Relaxed structures: SnSiGe2

One point defect at a time was put into SnSiGe2: Si-on-Ge antisite; Sn interstitial; O interstitial. The perfect cell has 32 atoms. Its lattice was held, and the atoms relaxed.

A neutral Si-on-Ge antisite in SnSiGe2 (P-4m2), 32-atom cell, relaxed in PBE (GPAW):
{"group": "Fmm2", "cell": {"a": 16.664, "b": 16.664, "c": 11.856}, "sites": [["Ge", "4a", 0, 0, 0.012], ["Ge", "8b", 0.25, 0.25, 0.0119], ["Ge", "8c", 0, 0.2495, 0.5118], ["Ge", "8d", 0.2492, 0, 0.5118], ["Ge", "16e", 0.1246, 0.1247, 0.7374], ["Ge", "16e", 0.1247, 0.1248, 0.2386], ["Si", "4a", 0, 0, 0.5124], ["Si", "8d", 0.1226, 0, 0.623], ["Si", "8d", 0.1254, 0, 0.1251], ["Si", "16e", 0.1248, 0.2499, 0.1253], ["Sn", "8c", 0, 0.123, 0.3771], ["Sn", "8c", 0, 0.1253, 0.8752], ["Sn", "16e", 0.2497, 0.1249, 0.8746]]}

A neutral O interstitial in SnSiGe2 (P-4m2), 32-atom cell, relaxed in PBE (GPAW):
33
Lattice="8.3319 0 5.9278 0 8.3319 5.9278 0 -8.3319 5.9278" pbc="T T T"
Ge 0.007 -2.095 1.593
Ge 0.008 2.095 1.594
O 0.821 -0.004 4.099
Ge 2.588 0 4.656
Sn 2.205 -2.194 6.022
Sn 2.204 2.194 6.022
Ge 4.219 -6.237 7.532
Ge 0.039 -2.066 7.525
Ge 0.039 2.066 7.525
Ge 4.219 6.238 7.532
Ge 4.25 -2.129 7.62
Ge 4.25 2.128 7.619
Si 8.079 0 8.793
Si 0.015 -4.155 8.864
Si 4.225 -4.194 8.927
Si 0.027 0 8.884
Si 4.066 0 8.883
Si 0.015 4.156 8.863
Si 4.225 4.194 8.926
Ge 2.108 -4.16 10.206
Ge 6.294 -4.176 10.239
Ge 2.05 0 10.246
Ge 6.085 0 10.179
Ge 2.108 4.161 10.206
Ge 6.293 4.176 10.238
Sn 6.276 -6.244 11.846
Sn 6.288 -2.065 11.817
Sn 6.288 2.065 11.818
Sn 6.275 6.244 11.846
Sn 2.11 -2.09 11.856
Sn 2.11 2.091 11.856
Si 4.298 0 14.777
Ge 6.315 0 16.153
